TiIr2RhAl4 (R-3m)

The starting structure is a calculated one from the Alexandria database (agm004789422).

The geometry is from r2SCAN (our DFT code, 500 eV cutoff) under symmetry constraints. Single-point runs followed with the hybrid HSE06 (our DFT code). Values from PBEsol (our DFT code) follow a separate relaxation.

Computing times, on virtual CPUs of a shared AMD EPYC server
Method | k-points | One run
r2SCAN (our DFT code) | 10×10×10 | 79 s on 2 CPUs
r2SCAN (VASP) | 10×10×10 | not given
PBEsol (our DFT code) | 10×10×10 | 84 s on 1 CPU
r2SCAN (our DFT code, second run) | 10×10×10 | 72 s on 1 CPU
HSE06 (our DFT code) | 10×10×10 | 60 s on 16 CPUs
HISS (our DFT code) | 10×10×10 | 62 s on 16 CPUs
PBEsol+DMFT (w2dynamics) | 10×10×10 | not given
One run is the wall time to compute the 8-atom cell from scratch, at fixed geometry with those k-points, plus any analysis of its bands, orbitals and charges, which differs between methods. DMFT's k-points and times are for primitive cells, which can have fewer atoms, and one run covers its bands and all the iterations of its loop.

r2SCAN tends to overstate a metal's moments. HSE06 tends to make a metal's bands too wide and its moments too large, so a GGA is often nearer to measurement. Bulk TiIr2RhAl4 was computed with parallel spins. At its relaxed geometry under PBEsol, the lower of two antiparallel starts ends about 25 meV per magnetic atom lower, so the moment, gap and stability given are not the ground state's. That test may not hold for r2SCAN, which finds much larger moments.

Method | Formation energy (eV/atom) | Spin moment per atom (μB) | Volume per atom (Å³) | Bulk modulus (GPa)
r2SCAN | −0.914 | 0.23 | 13.92 | n/a
HSE06 | n/a | 0.22 | n/a | n/a
PBEsol | −0.815 | 0.17 | 13.82 | 196

It has no band gap in r2SCAN. It has none in HSE06 or HISS either. Dynamical mean-field theory (PBEsol+DMFT in w2dynamics; U = 4.5 eV and J = 0.67 eV on Rh d; U = 3.7 eV and J = 0.57 eV on Ti d) describes the paramagnet at 600 K. Such results depend on U and J. The paramagnet is a metal whose quasiparticles are damped, so its mass enhancement is rough. It has a mass enhancement of 1.5 and unscreened d moments of up to 0.8 μB.

At 0 K, PBEsol finds no imaginary vibration at the zone centre.

The crystal is trigonal (R-3m). Its primitive cell in JSON:
{"lattice_angstrom": [[4.2864, 0.0, 0.0], [-2.1432, -3.7122, 0.0], [0.0, 2.4748, -6.9986]], "species": ["Al", "Al", "Al", "Al", "Ti", "Rh", "Ir", "Ir"], "fractional": [[0.8712, 0.7423, 0.6135], [0.1288, 0.2577, 0.3865], [0.6208, 0.2415, 0.8623], [0.3792, 0.7585, 0.1377], [0.0, 0.0, 0.0], [0.5, 0.0, 0.5], [0.7475, 0.4949, 0.2424], [0.2525, 0.5051, 0.7576]]}